Relaxed structures: Ir3Co7

Biaxial strain was applied to Ir3Co7 in the (0001) plane. Positive strain is tensile. The atoms and the rest of the lattice relaxed, so that the only stress is the imposed one.

Ir3Co7 (P3m1), -0.5% biaxial strain in the (0001) plane, spin-polarized, relaxed in PBEsol (VASP):
{"group": "P3m1", "cell": {"a": 2.587, "c": 20.213}, "sites": [["Co", "1b", "1/3", "2/3", 0.0638], ["Co", "1b", "1/3", "2/3", 0.2535], ["Co", "1b", "1/3", "2/3", 0.4435], ["Co", "1c", "2/3", "1/3", 0.158], ["Co", "1c", "2/3", "1/3", 0.3483], ["Co", "1c", "2/3", "1/3", 0.538], ["Co", "1c", "2/3", "1/3", 0.7449], ["Ir", "1b", "1/3", "2/3", 0.6418], ["Ir", "1b", "1/3", "2/3", 0.8473], ["Ir", "1c", "2/3", "1/3", 0.9609]]}

Ir3Co7 (P3m1), +0.5% biaxial strain in the (0001) plane, spin-polarized, relaxed in PBEsol (VASP):
{"group": "P3m1", "cell": {"a": 2.613, "c": 20.087}, "sites": [["Co", "1b", "1/3", "2/3", 0.0638], ["Co", "1b", "1/3", "2/3", 0.2535], ["Co", "1b", "1/3", "2/3", 0.4435], ["Co", "1c", "2/3", "1/3", 0.158], ["Co", "1c", "2/3", "1/3", 0.3483], ["Co", "1c", "2/3", "1/3", 0.538], ["Co", "1c", "2/3", "1/3", 0.7448], ["Ir", "1b", "1/3", "2/3", 0.6418], ["Ir", "1b", "1/3", "2/3", 0.8473], ["Ir", "1c", "2/3", "1/3", 0.9609]]}

Ir3Co7 (P3m1), +1% biaxial strain in the (0001) plane, spin-polarized, relaxed in PBEsol (VASP):
{"group": "P3m1", "cell": {"a": 2.626, "c": 20.022}, "sites": [["Co", "1b", "1/3", "2/3", 0.0638], ["Co", "1b", "1/3", "2/3", 0.2535], ["Co", "1b", "1/3", "2/3", 0.4435], ["Co", "1c", "2/3", "1/3", 0.1581], ["Co", "1c", "2/3", "1/3", 0.3483], ["Co", "1c", "2/3", "1/3", 0.538], ["Co", "1c", "2/3", "1/3", 0.7448], ["Ir", "1b", "1/3", "2/3", 0.6418], ["Ir", "1b", "1/3", "2/3", 0.8473], ["Ir", "1c", "2/3", "1/3", 0.9609]]}

Ir3Co7 (P3m1), +1% biaxial strain in the (0001) plane, other dimensions held, spin-polarized, relaxed in PBEsol (VASP):
{"group": "P3m1", "cell": {"a": 2.626, "c": 20.15}, "sites": [["Co", "1b", "1/3", "2/3", 0.0635], ["Co", "1b", "1/3", "2/3", 0.2534], ["Co", "1b", "1/3", "2/3", 0.4436], ["Co", "1c", "2/3", "1/3", 0.1579], ["Co", "1c", "2/3", "1/3", 0.3483], ["Co", "1c", "2/3", "1/3", 0.5382], ["Co", "1c", "2/3", "1/3", 0.745], ["Ir", "1b", "1/3", "2/3", 0.642], ["Ir", "1b", "1/3", "2/3", 0.8474], ["Ir", "1c", "2/3", "1/3", 0.9607]]}
